Relaxed structures: Ba2TiSnO6

Hydrostatic pressure was applied to Ba2TiSnO6. The atoms and the lattice relaxed at each pressure.

Ba2TiSnO6 (P4/mmm), at 3 GPa, relaxed in PBE:
{"group": "P4/mmm", "cell": {"a": 4.079, "c": 8.12}, "sites": [["Ba", "2h", 0.5, 0.5, 0.2579], ["O", "2e", 0, 0.5, 0.5], ["O", "2f", 0, 0.5, 0], ["O", "2g", 0, 0, 0.2596], ["Sn", "1a", 0, 0, 0], ["Ti", "1b", 0, 0, 0.5]]}

Ba2TiSnO6 (P4/mmm), at 6 GPa, relaxed in PBE:
{"group": "P4/mmm", "cell": {"a": 4.055, "c": 8.073}, "sites": [["Ba", "2h", 0.5, 0.5, 0.2577], ["O", "2e", 0, 0.5, 0.5], ["O", "2f", 0, 0.5, 0], ["O", "2g", 0, 0, 0.2594], ["Sn", "1a", 0, 0, 0], ["Ti", "1b", 0, 0, 0.5]]}

Ba2TiSnO6 (P4/mmm), at 9 GPa, relaxed in PBE:
{"group": "P4/mmm", "cell": {"a": 4.033, "c": 8.029}, "sites": [["Ba", "2h", 0.5, 0.5, 0.2575], ["O", "2e", 0, 0.5, 0.5], ["O", "2f", 0, 0.5, 0], ["O", "2g", 0, 0, 0.2593], ["Sn", "1a", 0, 0, 0], ["Ti", "1b", 0, 0, 0.5]]}

Ba2TiSnO6 (P4/mmm), at 12 GPa, relaxed in PBE:
{"group": "P4/mmm", "cell": {"a": 4.012, "c": 7.989}, "sites": [["Ba", "2h", 0.5, 0.5, 0.2573], ["O", "2e", 0, 0.5, 0.5], ["O", "2f", 0, 0.5, 0], ["O", "2g", 0, 0, 0.2591], ["Sn", "1a", 0, 0, 0], ["Ti", "1b", 0, 0, 0.5]]}
